Relaxed structures: GeSiO4

In GeSiO4, a fraction x of the Ge atoms was replaced by Sn. Every composition used one cell of 12 atoms with 2 of these sites, and the atoms and the lattice relaxed.

SnGeSi2O8 (C2), relaxed in PBEsol (GPAW):
{"group": "C2", "cell": {"a": 7.105, "b": 7.094, "c": 7.241, "beta": 90.09}, "sites": [["Ge", "2a", 0, 0.1789, 0], ["O", "4c", 0.0394, 0.6836, 0.7314], ["O", "4c", 0.0498, 0.3109, 0.8], ["O", "4c", 0.1897, 0.0293, 0.0551], ["O", "4c", 0.209, 0.9788, 0.4348], ["Si", "4c", 0.1774, 0.5006, 0.7615], ["Sn", "2b", 0, 0.8147, 0.5]]}
